Relaxed structures: MgZn3Se3Te

In MgZn3Se3Te, every Mg atom was replaced by Cd or Sn. Each began in the structure of MgZn3Se3Te, and the atoms and the lattice relaxed within its symmetry.

MgZn3Se3Te (R3m), relaxed in PBEsol (VASP):
{"group": "R3m", "cell": {"a": 4.115, "c": 40.512}, "sites": [["Mg", "3a", 0, 0, 0.7459], ["Se", "3a", 0, 0, 0.0572], ["Se", "3a", 0, 0, 0.3117], ["Se", "3a", 0, 0, 0.5663], ["Te", "3a", 0, 0, 0.8148], ["Zn", "3a", 0, 0, 0.2512], ["Zn", "3a", 0, 0, 0.5062], ["Zn", "3a", 0, 0, 0.9967]]}

CdZn3Se3Te (R3m), relaxed in r2SCAN (VASP):
{"group": "R3m", "cell": {"a": 4.165, "c": 40.966}, "sites": [["Cd", "3a", 0, 0, 0.7475], ["Se", "3a", 0, 0, 0.0554], ["Se", "3a", 0, 0, 0.3111], ["Se", "3a", 0, 0, 0.5664], ["Te", "3a", 0, 0, 0.816], ["Zn", "3a", 0, 0, 0.2512], ["Zn", "3a", 0, 0, 0.5066], ["Zn", "3a", 0, 0, 0.9957]]}

SnZn3Se3Te (R3m), unstable to distortion according to a learned potential, relaxed in PBEsol (VASP):
{"group": "R3m", "cell": {"a": 4.056, "c": 45.105}, "sites": [["Se", "3a", 0, 0, 0.4306], ["Se", "3a", 0, 0, 0.6925], ["Se", "3a", 0, 0, 0.9545], ["Sn", "3a", 0, 0, 0.2538], ["Te", "3a", 0, 0, 0.1758], ["Zn", "3a", 0, 0, 0.0099], ["Zn", "3a", 0, 0, 0.4852], ["Zn", "3a", 0, 0, 0.7477]]}

CdZn3Se3Te (R3m), held on the lattice of MgZn3Se3Te, relaxed in r2SCAN (VASP):
{"group": "R3m", "cell": {"a": 4.136, "c": 40.626}, "sites": [["Cd", "3a", 0, 0, 0.2525], ["Se", "3a", 0, 0, 0.4335], ["Se", "3a", 0, 0, 0.6889], ["Se", "3a", 0, 0, 0.9446], ["Te", "3a", 0, 0, 0.1839], ["Zn", "3a", 0, 0, 0.0044], ["Zn", "3a", 0, 0, 0.4933], ["Zn", "3a", 0, 0, 0.7489]]}

CdZn3Se3Te (R3m), held on the lattice of MgZn3Se3Te, relaxed in PBEsol (VASP):
{"group": "R3m", "cell": {"a": 4.116, "c": 40.504}, "sites": [["Cd", "3a", 0, 0, 0.2524], ["Se", "3a", 0, 0, 0.4336], ["Se", "3a", 0, 0, 0.6888], ["Se", "3a", 0, 0, 0.9445], ["Te", "3a", 0, 0, 0.1841], ["Zn", "3a", 0, 0, 0.0044], ["Zn", "3a", 0, 0, 0.4933], ["Zn", "3a", 0, 0, 0.7489]]}
